Crystal record: Na3AgI3Br (Pm-3m)

Na3AgI3Br was modelled from Na4Cl3Br (Pm-3m) by replacing 25% of the Na by Ag in an ordered pattern, then replacing Cl by I.

Method
The geometry is from r2SCAN (our DFT code, 500 eV cutoff) under symmetry constraints. Values from the hybrid HSE06 (our DFT code) and PBEsol (our DFT code) follow a separate relaxation.

Computing times, on virtual CPUs of a shared AMD EPYC server
Method | k-points | One run
r2SCAN (our DFT code) | 4×4×4 | 21 s on 1 CPU
PBEsol (our DFT code) | 4×4×4 | 16 s on 1 CPU
r2SCAN+D3(BJ) (GPAW) | 4×4×4 | not given
OFR2 (VASP) | 4×4×4 | not given
r2SCAN0 (our DFT code) | 3×3×3 | 31 s on 2 CPUs
HSE06 (our DFT code) | 3×3×3 | 36 s on 1 CPU
One run is the wall time to compute the 8-atom cell from scratch, at fixed geometry with those k-points, plus any analysis of its bands, orbitals and charges, which differs between methods. Semilocal runs correct the energies, forces and stresses of r2SCAN0 (our DFT code) and HSE06 (our DFT code) for a coarse k-mesh, and a single run's time leaves them out.

Spin-orbit coupling is left out of the properties listed below, though the crystal holds I. The formation energy's elemental references include the Br2 molecule and the I2 molecule. The HSE06 k-mesh is coarse, which can put its gap about 0.05 eV off.

Structure
The crystal is cubic (Pm-3m). Its primitive cell in extended XYZ format, in Å:
8
Lattice="6.2514 0 0 0 6.2514 0 0 0 6.2514" pbc="T T T"
Ag 0 0 0
Na 0 3.126 3.126
Na 3.126 0 3.126
Na 3.126 3.126 0
I 3.126 0 0
I 0 3.126 0
I 0 0 3.126
Br 3.126 3.126 3.126

Properties
Property | Method and value
Band gap (eV) | r2SCAN gives 1.45, HSE06 gives 2.06, PBEsol gives 0.70
Formation energy (eV/atom) | r2SCAN gives −1.352, HSE06 gives −1.257, PBEsol gives −1.181
Volume per atom (Å³) | r2SCAN gives 30.54, HSE06 gives 31.00, PBEsol gives 29.32
Mean static permittivity | r2SCAN gives 14.3
Bulk modulus (GPa) | HSE06 gives 21, PBEsol gives 24
Harmonic-mean electron mass (m_e) | r2SCAN gives 0.246, HSE06 gives 0.241, PBEsol gives 0.209

In r2SCAN the gap is indirect; the valence edge is mainly I p and Ag d; the conduction edge is mainly Ag s. r2SCAN0 typically makes a semiconductor's gap 0.7 eV too wide. The hybrid r2SCAN0 in our DFT code disagrees on the band gap, giving 3.12 eV.

Stability
At 0 K, r2SCAN finds no imaginary vibration at the zone centre, though PBEsol finds a vibration that is very soft or unstable.